Computed properties of LaMo5 (P4/mmm)

This crystal was built from ScMo5 (P4/mmm) by replacing Sc by La.

The DFT code relaxed the cell in PBEsol, with the DFT code's soft PAW datasets, plane waves to 420 eV, Gaussian smearing of 0.1 eV. A copy was also relaxed with the hybrid HSE06, the machine-learned potential PET-OMat-S and r2SCAN.

Computing times, on virtual CPUs of a shared AMD EPYC server
Method | k-points | One run
PBEsol | 13×13×4 | 30 s on 1 CPU
r2SCAN | 13×13×4 | 45 s on 1 CPU
HSE06 | 11×11×3 | 34 s on 4 CPUs
PET-OMat-S | n/a | under 1 s on 1 CPU
PBEsol+DMFT (w2dynamics) | 14×14×4 | not given
One run is the wall time to compute the 6-atom cell from scratch, at fixed geometry with those k-points, plus any analysis of its bands, orbitals and charges, which differs between methods. DMFT's k-points and times are for primitive cells, which can have fewer atoms, and one run covers its bands and all the iterations of its loop.

PBEsol: This metal's shear constants change too much with the k-mesh or smearing to give. HSE06 tends to make a metal's bands too wide and its moments too large, so a GGA is often nearer to measurement. The density of states is a broadened average over interpolated bands, and can be 20% or more from the value at the Fermi level itself.

data_LaMo5
_symmetry_space_group_name_H-M 'P4/mmm'
_symmetry_Int_Tables_number 123
_cell_length_a 3.156
_cell_length_b 3.156
_cell_length_c 10.605
_cell_angle_alpha 90
_cell_angle_beta 90
_cell_angle_gamma 90
loop_
_atom_site_label
_atom_site_fract_x
_atom_site_fract_y
_atom_site_fract_z
La1 0 0 0
Mo1 0.5 0.5 0.5
Mo2 0 0 0.3515
Mo3 0.5 0.5 0.215

At 0 K, PET-OMat-S finds no imaginary vibration in a supercell of 24 atoms. In PBEsol it is unstable against its elements.

Property | PBEsol | HSE06 | PET-OMat-S | r2SCAN
Formation energy (eV/atom) | 0.264 | 0.351 | 0.252 | 0.292
Volume per atom (Å³) | 17.60 | 17.91 | 18.28 | 18.18
Bulk modulus (GPa) | 156 | 155 | 148 | 147
Density of states at E_F (states/eV per atom) | 1.02 | 0.75 | n/a | 0.96
Highest phonon at Γ (cm⁻¹) | 246 | 262 | 243 | 249

It has no band gap in PBEsol, and the states at the Fermi level are mainly Mo d. It has none in HSE06 either. Dynamical mean-field theory (PBEsol+DMFT in w2dynamics; U = 3.2 eV and J = 0.53 eV on Mo d; no 4f states) describes the paramagnet at 600 K. Such results depend on U and J. The paramagnet is a Fermi liquid. It has a mass enhancement of 1.1 and no large unscreened d moment.